Relaxed structures from a DFT study of interstitial Ru in HfO2 (Pca21)

They can include metastable forms and reference structures, such as a clean host or a free molecule. Learned potentials proposed many of the starting structures, and made any amorphous part.

A periodic cell (Hf64O128Ru, charge -2), relaxed in r2SCAN:
193
Lattice="0 10.0601 10.1175 0 10.0601 -10.1175 -10.4923 10.0601 0" pbc="T T T"
O -1.244 10.259 -8.871
O -6.462 15.286 -8.858
O -3.852 14.908 -8.842
O -9.213 19.713 -8.773
O -7.164 17.947 -8.294
O -1.972 12.961 -8.246
Hf -0.2 8.869 -7.576
Hf -2.79 11.225 -7.599
Hf -5.421 13.919 -7.598
Hf -8.055 16.267 -7.577
O -1.418 10.242 -6.323
O -4.051 14.907 -6.323
O -6.667 15.273 -6.328
O -9.287 19.942 -6.3
O -3.315 12.23 -5.772
O -5.938 12.915 -5.807
O -8.567 17.264 -5.769
O -3.338 17.263 -5.781
O -5.952 17.964 -5.79
O -0.702 7.869 -5.735
O -0.711 12.946 -5.72
O -8.58 22.291 -5.684
Hf -2.441 8.878 -5.051
Hf -5.069 11.239 -5.07
Hf -7.692 13.899 -5.056
Hf -5.089 16.269 -5.061
Hf -7.706 18.974 -5.082
Hf -10.312 21.305 -5.056
Hf -2.462 13.914 -5.043
Hf -10.31 16.244 -5.019
O -6.433 10.21 -3.875
O -1.146 5.168 -3.753
O -3.823 9.861 -3.802
O -1.207 10.247 -3.797
O -9.024 14.893 -3.757
O -3.832 14.912 -3.799
O -6.447 15.279 -3.807
O -1.206 15.276 -3.788
O -9.079 19.933 -3.793
O -3.84 19.92 -3.801
O -6.46 20.315 -3.815
O -9.061 24.955 -3.793
O -4.515 12.228 -3.253
O -7.101 12.865 -3.324
O -4.551 17.262 -3.251
O -1.936 17.932 -3.281
O -7.165 17.962 -3.257
O -1.91 7.875 -3.238
O -1.916 12.925 -3.235
O -9.777 17.276 -3.247
O -9.806 22.276 -3.209
O -7.173 22.985 -3.23
Hf -8.09 11.207 -2.614
Hf -2.776 11.225 -2.55
Hf -2.765 6.173 -2.509
Hf -5.413 8.864 -2.546
Hf -0.161 8.895 -2.538
Hf -5.422 13.918 -2.54
Hf -0.161 13.92 -2.525
Hf -8.036 16.282 -2.506
Hf -2.797 16.264 -2.529
Hf -5.427 18.949 -2.537
Hf -8.044 21.302 -2.534
Hf -0.072 3.745 -2.403
O -6.675 10.067 -1.432
O -4.002 9.861 -1.268
O -1.398 10.258 -1.275
O -4.011 14.909 -1.277
O -6.64 15.304 -1.28
O -1.405 15.289 -1.269
O -9.283 19.939 -1.277
O -4.056 19.931 -1.27
O -6.663 20.313 -1.286
O -9.282 24.953 -1.261
O -1.429 5.195 -1.232
O -8.845 12.593 -1.208
O -9.33 15.055 -1.239
O -3.313 7.194 -0.706
O -5.959 7.844 -0.729
O -0.708 7.907 -0.729
O -3.245 12.242 -0.733
O -0.681 12.942 -0.708
O -5.824 12.99 -0.719
O -8.575 17.304 -0.694
O -3.336 17.272 -0.735
O -0.726 17.926 -0.729
O -5.949 17.957 -0.716
O -8.563 22.287 -0.713
O -3.335 22.284 -0.714
O -5.95 22.978 -0.719
O -8.604 27.312 -0.732
O -0.742 2.843 -0.616
Ru -7.494 11.616 -0.079
Hf -2.465 3.842 0.024
Hf -5.082 6.205 -0.001
Hf -7.754 8.895 0.004
Hf -2.445 8.889 -0.009
Hf -4.918 11.28 0.035
Hf -2.432 13.948 -0.001
Hf -10.361 16.3 0.026
Hf -5.06 16.27 -0.015
Hf -7.693 18.963 -0.001
Hf -2.444 18.964 -0.008
Hf -10.318 21.301 -0.012
Hf -5.073 21.295 -0.008
Hf -7.697 23.98 -0.003
Hf -10.319 26.329 0.007
Hf -10.165 11.235 0.085
Hf -7.728 14.045 0.14
O -6.445 10.273 1.195
O -9.08 19.94 1.236
O -6.45 20.312 1.242
O -1.244 5.243 1.287
O -3.794 9.887 1.283
O -1.199 10.253 1.25
O -9.154 14.913 1.312
O -3.833 14.912 1.261
O -6.459 15.34 1.28
O -1.218 15.272 1.266
O -3.844 19.927 1.254
O -9.074 24.94 1.269
O -4.543 7.225 1.813
O -1.914 7.884 1.798
O -4.542 12.25 1.847
O -1.922 12.921 1.799
O -9.78 17.277 1.825
O -4.537 17.261 1.808
O -1.925 17.936 1.804
O -7.173 17.97 1.834
O -9.793 22.293 1.8
O -4.545 22.29 1.803
O -7.157 22.978 1.792
O -9.825 27.244 1.855
O -9.922 12.178 1.992
O -7.228 13.16 2.227
Hf -2.814 6.208 2.53
Hf -5.439 8.904 2.527
Hf -0.174 8.888 2.515
Hf -8.109 11.297 2.504
Hf -0.168 13.92 2.529
Hf -2.793 16.261 2.543
Hf -5.408 18.951 2.519
Hf -8.033 21.295 2.501
Hf -0.22 3.878 2.578
Hf -2.772 11.252 2.56
Hf -5.409 13.955 2.598
Hf -8.045 16.285 2.568
O -9.267 19.917 3.742
O -6.651 20.314 3.749
O -1.434 5.227 3.81
O -4.039 9.877 3.789
O -1.417 10.224 3.765
O -6.658 10.275 3.757
O -9.289 14.918 3.813
O -4.007 14.918 3.821
O -1.405 15.275 3.812
O -6.623 15.356 3.832
O -4.034 19.939 3.783
O -9.288 24.948 3.816
O -0.704 7.886 4.332
O -0.723 12.886 4.283
O -8.575 17.264 4.347
O -3.322 17.273 4.336
O -5.921 17.959 4.331
O -8.561 22.285 4.284
O -3.298 12.223 4.371
O -5.871 12.977 4.459
Hf -7.672 13.92 5.041
Hf -7.668 18.948 5.029
Hf -10.323 21.268 4.99
Hf -2.462 8.881 5.05
Hf -5.068 11.236 5.069
Hf -2.402 13.908 5.108
Hf -10.322 16.271 5.081
Hf -5.059 16.273 5.085
O -1.222 10.243 6.278
O -3.798 14.885 6.337
O -6.434 15.266 6.336
O -9.104 19.876 6.261
O -9.811 22.289 6.673
O -7.143 17.904 6.812
O -4.54 12.216 6.89
O -1.887 12.903 6.92
O -9.796 17.242 6.878
O -4.515 17.228 6.883
Hf -0.199 8.887 7.564
Hf -2.79 11.22 7.594
Hf -5.415 13.907 7.589
Hf -8.036 16.262 7.591
O -1.453 10.202 8.807
O -9.351 19.902 8.789
O -4.046 14.898 8.856
O -6.666 15.266 8.851

A periodic cell (Hf64O128Ru, charge -1, atomic moments summing to 1 μB), relaxed in r2SCAN:
193
Lattice="0 10.0601 10.1175 0 10.0601 -10.1175 -10.4923 10.0601 0" pbc="T T T"
O -1.242 10.259 -8.862
O -3.842 14.903 -8.851
O -6.457 15.275 -8.863
O -9.219 19.695 -8.743
O -1.957 12.946 -8.265
O -7.165 17.919 -8.284
Hf -0.224 8.844 -7.563
Hf -2.795 11.224 -7.591
Hf -5.419 13.916 -7.597
Hf -8.057 16.252 -7.575
O -1.434 10.231 -6.315
O -4.044 14.902 -6.327
O -6.663 15.268 -6.331
O -9.321 19.92 -6.267
O -3.322 12.228 -5.775
O -5.944 12.912 -5.8
O -8.571 17.251 -5.758
O -3.337 17.268 -5.788
O -5.955 17.945 -5.764
O -0.721 7.857 -5.733
O -0.716 12.93 -5.747
O -8.598 22.298 -5.714
Hf -5.071 11.234 -5.067
Hf -7.691 13.904 -5.058
Hf -2.457 13.911 -5.05
Hf -5.078 16.257 -5.057
Hf -7.708 18.95 -5.051
Hf -2.459 8.868 -5.046
Hf -10.317 16.238 -5.035
Hf -10.332 21.306 -5.032
O -1.167 5.18 -3.762
O -3.831 9.865 -3.8
O -6.443 10.224 -3.848
O -1.213 10.242 -3.791
O -9.046 14.893 -3.769
O -3.827 14.91 -3.802
O -6.453 15.281 -3.81
O -1.207 15.278 -3.789
O -9.077 19.938 -3.776
O -3.832 19.927 -3.794
O -6.453 20.314 -3.799
O -9.069 24.963 -3.788
O -4.514 12.231 -3.259
O -7.114 12.881 -3.301
O -9.782 17.279 -3.256
O -1.922 17.945 -3.262
O -1.916 7.88 -3.23
O -1.906 12.919 -3.248
O -4.544 17.265 -3.25
O -7.161 17.969 -3.242
O -9.797 22.286 -3.215
O -7.167 22.98 -3.241
Hf -8.073 11.222 -2.599
Hf -2.773 11.224 -2.551
Hf -0.124 3.789 -2.453
Hf -2.782 6.186 -2.513
Hf -5.422 8.871 -2.533
Hf -0.162 8.898 -2.531
Hf -5.405 13.915 -2.545
Hf -0.162 13.925 -2.519
Hf -8.05 16.299 -2.54
Hf -2.791 16.267 -2.531
Hf -5.412 18.955 -2.528
Hf -8.038 21.299 -2.522
O -6.662 10.16 -1.373
O -3.99 9.847 -1.273
O -1.392 10.261 -1.269
O -4.011 14.921 -1.283
O -9.323 15.036 -1.261
O -6.641 15.341 -1.304
O -1.404 15.292 -1.267
O -9.279 19.937 -1.265
O -4.044 19.937 -1.267
O -6.657 20.316 -1.275
O -9.28 24.965 -1.259
O -1.428 5.203 -1.242
O -8.76 12.554 -1.085
O -3.251 12.244 -0.75
O -0.727 2.838 -0.656
O -3.318 7.195 -0.709
O -5.964 7.862 -0.732
O -0.701 7.905 -0.729
O -0.68 12.942 -0.708
O -5.83 13.007 -0.728
O -8.569 17.291 -0.7
O -3.327 17.277 -0.732
O -0.713 17.943 -0.715
O -5.94 17.968 -0.708
O -8.564 22.29 -0.712
O -3.336 22.289 -0.719
O -5.95 22.978 -0.723
O -8.601 27.331 -0.721
Hf -2.457 3.841 0.017
Hf -5.081 6.204 -0.005
Hf -7.73 8.902 0.039
Hf -2.435 8.885 -0.005
Hf -4.9 11.251 0.029
Hf -2.433 13.943 -0.003
Hf -7.739 14.132 0.003
Hf -10.359 16.303 0.024
Hf -5.049 16.285 -0.013
Hf -7.692 18.961 0.002
Hf -2.446 18.968 -0.003
Hf -10.314 21.302 -0.002
Hf -5.075 21.297 -0.001
Hf -7.694 23.979 -0.001
Hf -10.319 26.33 0.015
Hf -10.199 11.225 0.089
Ru -7.406 11.653 0.138
O -6.368 10.179 1.244
O -1.226 5.229 1.279
O -3.761 9.882 1.283
O -1.185 10.247 1.261
O -9.121 14.921 1.285
O -3.842 14.902 1.254
O -6.472 15.333 1.253
O -1.223 15.269 1.264
O -9.072 19.938 1.251
O -3.843 19.926 1.259
O -6.45 20.312 1.253
O -9.077 24.935 1.265
O -4.536 7.207 1.805
O -1.904 7.874 1.796
O -4.512 12.241 1.829
O -1.913 12.915 1.795
O -9.783 17.275 1.822
O -4.543 17.256 1.808
O -1.937 17.931 1.804
O -7.173 17.966 1.827
O -9.787 22.289 1.812
O -4.543 22.288 1.805
O -7.158 22.974 1.797
O -9.884 12.195 1.931
O -9.837 27.228 1.872
O -7.197 12.991 1.968
Hf -2.802 6.2 2.527
Hf -0.17 8.889 2.527
Hf -5.433 13.923 2.541
Hf -0.171 13.914 2.527
Hf -2.805 16.247 2.539
Hf -5.414 18.948 2.521
Hf -8.033 21.294 2.515
Hf -0.206 3.87 2.565
Hf -5.412 8.865 2.559
Hf -8.149 11.191 2.581
Hf -2.763 11.247 2.56
Hf -8.047 16.289 2.559
O -1.427 5.221 3.805
O -4.042 9.878 3.799
O -6.675 10.239 3.789
O -1.414 10.226 3.784
O -9.291 14.909 3.805
O -4.036 14.897 3.799
O -6.653 15.293 3.795
O -1.416 15.267 3.806
O -9.273 19.919 3.768
O -4.044 19.93 3.788
O -6.656 20.305 3.767
O -9.289 24.938 3.812
O -0.706 7.883 4.337
O -0.723 12.89 4.299
O -8.576 17.26 4.348
O -3.333 17.258 4.335
O -5.943 17.938 4.326
O -8.564 22.281 4.311
O -3.313 12.225 4.366
O -5.929 12.933 4.375
Hf -7.678 18.945 5.041
Hf -10.322 21.279 5.016
Hf -2.454 8.88 5.063
Hf -5.076 11.237 5.067
Hf -7.689 13.918 5.061
Hf -2.428 13.906 5.088
Hf -10.323 16.269 5.078
Hf -5.068 16.259 5.069
O -1.21 10.247 6.301
O -3.812 14.894 6.325
O -6.442 15.269 6.322
O -9.088 19.905 6.29
O -9.802 22.296 6.737
O -7.153 17.924 6.834
O -4.539 12.229 6.875
O -1.9 12.91 6.901
O -4.529 17.245 6.87
O -9.793 17.259 6.877
Hf -0.185 8.896 7.589
Hf -2.789 11.225 7.597
Hf -5.416 13.912 7.591
Hf -8.044 16.273 7.601
O -1.432 10.222 8.828
O -4.046 14.9 8.85
O -6.665 15.273 8.846
O -9.312 19.945 8.819

A periodic cell (Hf64O128Ru, charge +1, atomic moments summing to 1 μB), relaxed in r2SCAN:
193
Lattice="0 10.0601 10.1175 0 10.0601 -10.1175 -10.4923 10.0601 0" pbc="T T T"
O -6.443 15.274 -8.851
O -1.206 10.242 -8.839
O -3.825 14.903 -8.847
O -9.072 19.88 -8.782
O -1.924 12.918 -8.306
O -7.132 17.897 -8.271
Hf -0.187 8.861 -7.564
Hf -2.799 11.238 -7.567
Hf -5.412 13.912 -7.578
Hf -8.043 16.233 -7.564
O -1.438 10.239 -6.304
O -4.035 14.907 -6.319
O -6.658 15.273 -6.314
O -9.344 19.951 -6.262
O -0.717 7.873 -5.769
O -3.334 12.233 -5.77
O -5.948 12.915 -5.776
O -0.724 12.919 -5.78
O -8.58 17.27 -5.776
O -3.341 17.28 -5.792
O -5.95 17.944 -5.748
O -8.629 22.326 -5.708
Hf -2.465 8.876 -5.043
Hf -5.075 11.232 -5.047
Hf -7.689 13.906 -5.043
Hf -2.455 13.915 -5.048
Hf -10.317 16.26 -5.047
Hf -5.072 16.253 -5.043
Hf -7.702 18.943 -5.037
Hf -10.375 21.312 -4.996
O -1.19 5.214 -3.782
O -3.839 9.865 -3.785
O -6.458 10.243 -3.795
O -1.224 10.239 -3.773
O -9.066 14.905 -3.782
O -3.834 14.9 -3.791
O -6.451 15.277 -3.791
O -1.215 15.277 -3.787
O -9.08 19.94 -3.775
O -3.834 19.934 -3.78
O -6.453 20.316 -3.807
O -9.078 24.963 -3.789
O -7.138 12.902 -3.259
O -1.896 12.902 -3.265
O -9.777 17.28 -3.257
O -7.162 22.981 -3.252
O -1.907 7.884 -3.239
O -4.521 12.233 -3.244
O -4.536 17.265 -3.244
O -1.921 17.95 -3.235
O -7.159 17.964 -3.244
O -9.798 22.287 -3.207
Hf -8.101 11.229 -2.609
Hf -0.163 3.857 -2.512
Hf -2.787 6.212 -2.514
Hf -5.434 8.871 -2.508
Hf -0.157 8.896 -2.516
Hf -2.777 11.221 -2.542
Hf -5.405 13.911 -2.532
Hf -0.165 13.92 -2.511
Hf -8.046 16.294 -2.537
Hf -2.799 16.263 -2.526
Hf -5.408 18.959 -2.525
Hf -8.035 21.298 -2.517
O -1.417 5.219 -1.256
O -6.842 10.135 -1.319
O -1.4 10.258 -1.251
O -4.026 14.913 -1.264
O -9.301 14.979 -1.264
O -6.643 15.323 -1.28
O -1.4 15.3 -1.262
O -9.275 19.938 -1.254
O -4.044 19.937 -1.257
O -6.653 20.314 -1.272
O -9.276 24.964 -1.263
O -4.027 9.866 -1.244
O -8.663 12.459 -0.906
O -3.222 12.286 -0.765
O -8.602 27.316 -0.75
O -0.721 2.852 -0.719
O -3.317 7.204 -0.713
O -5.965 7.834 -0.745
O -0.686 7.896 -0.724
O -5.879 12.952 -0.689
O -0.665 12.953 -0.696
O -8.562 17.277 -0.708
O -3.32 17.265 -0.717
O -5.934 17.961 -0.711
O -0.704 17.956 -0.7
O -8.551 22.291 -0.709
O -3.334 22.303 -0.719
O -5.945 22.981 -0.717
Hf -2.457 3.857 0.007
Hf -5.062 6.185 0.003
Hf -2.408 8.871 0.018
Hf -10.376 11.236 0.032
Hf -2.412 13.965 0.011
Hf -7.725 14.099 -0.013
Hf -10.333 16.29 0.019
Hf -5.051 16.288 0.004
Hf -2.46 18.948 0.014
Hf -7.684 18.958 0.006
Hf -10.3 21.308 0.015
Hf -5.069 21.3 0.008
Hf -7.69 23.977 0.008
Hf -10.325 26.321 0.003
Hf -7.699 8.75 0.078
Hf -4.772 11.281 0.108
Ru -7.26 11.48 0.206
O -6.186 10.068 1.178
O -1.206 5.217 1.272
O -3.644 9.922 1.322
O -1.125 10.244 1.29
O -9.083 14.927 1.278
O -3.824 14.909 1.273
O -6.454 15.293 1.268
O -1.202 15.293 1.274
O -9.039 19.943 1.269
O -3.823 19.938 1.274
O -6.436 20.314 1.265
O -9.076 24.961 1.266
O -4.505 7.214 1.788
O -1.875 7.863 1.803
O -9.827 12.238 1.826
O -7.2 12.877 1.788
O -1.888 12.925 1.795
O -9.768 17.274 1.814
O -4.528 17.268 1.812
O -1.915 17.944 1.824
O -7.154 17.955 1.819
O -9.763 22.302 1.824
O -4.536 22.294 1.817
O -7.153 22.982 1.815
O -9.771 27.321 1.804
O -4.469 12.268 1.876
Hf -0.19 3.871 2.549
Hf -2.784 6.201 2.534
Hf -0.143 8.884 2.544
Hf -5.406 13.946 2.546
Hf -0.16 13.917 2.535
Hf -2.791 16.266 2.548
Hf -5.41 18.955 2.53
Hf -8.024 21.298 2.537
Hf -5.355 8.843 2.595
Hf -2.702 11.267 2.61
Hf -8.042 16.296 2.558
Hf -8.17 11.238 2.694
O -1.418 5.219 3.802
O -4.03 9.891 3.821
O -6.687 10.23 3.763
O -1.395 10.225 3.824
O -9.287 14.908 3.802
O -4.045 14.898 3.801
O -6.656 15.273 3.787
O -1.412 15.273 3.804
O -9.268 19.929 3.793
O -4.044 19.931 3.804
O -6.649 20.307 3.794
O -9.282 24.955 3.807
O -5.978 12.901 4.308
O -0.727 12.89 4.306
O -8.578 17.263 4.348
O -3.332 17.257 4.346
O -5.952 17.938 4.328
O -0.707 7.88 4.354
O -3.317 12.237 4.393
O -8.569 22.284 4.352
Hf -10.327 21.285 5.046
Hf -2.448 8.875 5.09
Hf -5.074 11.245 5.07
Hf -7.69 13.942 5.079
Hf -2.441 13.926 5.087
Hf -10.328 16.268 5.079
Hf -5.071 16.274 5.075
Hf -7.681 18.943 5.055
O -1.21 10.255 6.342
O -3.825 14.917 6.329
O -6.451 15.273 6.319
O -9.093 19.909 6.309
O -7.152 17.926 6.84
O -9.807 22.31 6.805
O -4.545 12.237 6.871
O -1.914 12.932 6.886
O -9.792 17.263 6.882
O -4.537 17.276 6.872
Hf -0.18 8.891 7.613
Hf -2.797 11.241 7.597
Hf -5.417 13.914 7.601
Hf -8.04 16.257 7.582
O -6.663 15.27 8.848
O -1.456 10.251 8.875
O -4.036 14.903 8.854
O -9.373 20.025 8.857

A periodic cell (Hf64O128Ru, charge +3, atomic moments summing to 0.9 μB), relaxed in r2SCAN:
193
Lattice="0 10.0601 10.1175 0 10.0601 -10.1175 -10.4923 10.0601 0" pbc="T T T"
O -3.821 14.907 -8.85
O -1.087 10.169 -8.811
O -6.439 15.289 -8.849
O -1.915 12.889 -8.338
O -7.111 17.913 -8.295
Hf -5.416 13.916 -7.582
Hf -8.032 16.244 -7.572
Hf -0.263 8.782 -7.467
Hf -2.805 11.253 -7.543
O -9.378 19.982 -6.35
O -1.487 10.214 -6.274
O -4.042 14.911 -6.318
O -6.669 15.286 -6.316
O -3.36 12.237 -5.767
O -5.962 12.922 -5.774
O -0.757 12.904 -5.797
O -8.629 17.301 -5.821
O -3.36 17.29 -5.807
O -5.969 17.934 -5.77
O -0.766 7.843 -5.742
O -8.672 22.343 -5.616
Hf -7.695 13.907 -5.05
Hf -2.52 8.865 -5.015
Hf -5.096 11.239 -5.049
Hf -2.467 13.92 -5.049
Hf -10.321 16.231 -5.035
Hf -5.077 16.253 -5.048
Hf -7.712 18.934 -5.046
Hf -10.423 21.308 -4.986
O -1.206 5.216 -3.784
O -3.87 9.869 -3.778
O -1.251 10.227 -3.767
O -6.485 10.251 -3.777
O -9.078 14.909 -3.792
O -3.856 14.888 -3.784
O -6.456 15.267 -3.798
O -1.234 15.274 -3.788
O -9.104 19.929 -3.817
O -3.846 19.932 -3.789
O -6.469 20.313 -3.826
O -9.096 24.954 -3.791
O -1.901 12.893 -3.283
O -9.778 17.273 -3.261
O -4.542 17.262 -3.251
O -7.16 17.957 -3.273
O -7.161 22.982 -3.255
O -1.922 7.884 -3.225
O -4.538 12.229 -3.234
O -7.153 12.909 -3.24
O -1.933 17.945 -3.245
O -9.827 22.261 -3.185
Hf -8.108 11.207 -2.663
Hf -2.773 11.221 -2.552
Hf -5.404 13.917 -2.557
Hf -8.046 16.304 -2.551
Hf -0.184 3.861 -2.524
Hf -2.791 6.207 -2.508
Hf -5.424 8.868 -2.524
Hf -0.163 8.893 -2.52
Hf -0.173 13.909 -2.509
Hf -2.808 16.267 -2.529
Hf -5.409 18.966 -2.532
Hf -8.043 21.294 -2.531
O -1.406 5.217 -1.261
O -4.016 9.861 -1.252
O -6.854 10.2 -1.274
O -9.28 14.94 -1.269
O -4.05 14.888 -1.252
O -6.621 15.308 -1.298
O -1.407 15.302 -1.266
O -9.266 19.922 -1.27
O -4.042 19.93 -1.255
O -6.65 20.314 -1.283
O -9.28 24.96 -1.268
O -1.399 10.261 -1.248
O -5.952 7.855 -0.755
O -3.219 12.31 -0.794
O -8.597 12.391 -0.79
O -8.605 27.301 -0.787
O -0.69 2.86 -0.727
O -3.314 7.204 -0.717
O -0.672 7.888 -0.732
O -0.667 12.956 -0.693
O -8.547 17.25 -0.715
O -3.317 17.259 -0.717
O -0.715 17.949 -0.724
O -5.937 17.953 -0.732
O -8.544 22.293 -0.724
O -3.332 22.311 -0.733
O -5.942 22.987 -0.709
O -5.988 12.833 -0.615
Hf -2.454 3.856 0.004
Hf -5.048 6.178 0.001
Hf -7.671 8.676 0.049
Hf -2.382 8.859 0.02
Hf -10.394 11.242 0.032
Hf -2.398 13.976 0.011
Hf -7.724 14.177 -0.038
Hf -10.331 16.288 0.017
Hf -5.04 16.304 0.002
Hf -2.448 18.942 0.017
Hf -7.678 18.958 -0.002
Hf -10.287 21.304 0.007
Hf -5.06 21.303 0.01
Hf -7.693 23.977 0.007
Hf -10.329 26.322 -0.018
Hf -4.691 11.269 0.101
Ru -7.256 11.45 0.265
O -6.084 10.095 1.137
O -8.688 10.165 1.141
O -1.201 5.212 1.268
O -3.574 9.964 1.308
O -1.085 10.238 1.296
O -9.065 14.936 1.278
O -3.816 14.912 1.276
O -6.451 15.267 1.255
O -1.185 15.31 1.279
O -9.01 19.954 1.262
O -3.775 19.956 1.282
O -6.413 20.303 1.263
O -9.075 25.009 1.267
O -7.199 12.836 1.72
O -9.705 27.466 1.706
O -4.494 7.232 1.769
O -1.867 7.858 1.796
O -1.879 12.934 1.785
O -9.764 17.274 1.799
O -4.532 17.268 1.807
O -7.147 17.946 1.81
O -1.931 17.917 1.831
O -9.749 22.318 1.811
O -4.537 22.3 1.822
O -7.154 22.993 1.815
O -9.819 12.265 1.855
O -4.451 12.288 1.863
Hf -2.781 6.206 2.533
Hf -0.133 8.881 2.544
Hf -0.155 13.914 2.53
Hf -5.379 13.956 2.545
Hf -5.408 18.953 2.535
Hf -8.02 21.304 2.536
Hf -0.201 3.876 2.552
Hf -5.347 8.833 2.606
Hf -2.677 11.287 2.628
Hf -2.801 16.249 2.554
Hf -8.044 16.309 2.566
Hf -8.165 11.336 2.816
O -6.705 10.209 3.74
O -1.429 5.218 3.803
O -4.039 9.904 3.809
O -1.396 10.224 3.834
O -9.29 14.901 3.801
O -4.051 14.886 3.805
O -6.649 15.273 3.782
O -1.415 15.268 3.808
O -9.274 19.938 3.785
O -4.07 19.932 3.815
O -6.66 20.308 3.802
O -9.282 24.965 3.798
O -6.042 12.857 4.238
O -0.716 7.875 4.348
O -0.738 12.882 4.297
O -3.353 17.249 4.341
O -8.591 17.262 4.342
O -5.967 17.936 4.33
O -3.339 12.251 4.389
O -8.58 22.284 4.367
Hf -7.692 18.934 5.046
Hf -10.338 21.281 5.045
Hf -2.453 8.871 5.088
Hf -5.079 11.246 5.068
Hf -2.448 13.925 5.095
Hf -7.69 13.97 5.097
Hf -10.346 16.264 5.08
Hf -5.079 16.274 5.072
O -3.836 14.92 6.329
O -6.46 15.274 6.316
O -9.108 19.902 6.288
O -1.219 10.258 6.353
O -9.798 22.307 6.839
O -4.549 12.24 6.857
O -1.913 12.925 6.881
O -9.796 17.262 6.87
O -4.539 17.287 6.861
O -7.157 17.937 6.851
Hf -0.188 8.885 7.608
Hf -2.804 11.233 7.597
Hf -5.418 13.91 7.612
Hf -8.047 16.246 7.566
O -6.663 15.278 8.847
O -9.388 20.034 8.832
O -1.462 10.265 8.9
O -4.031 14.903 8.855
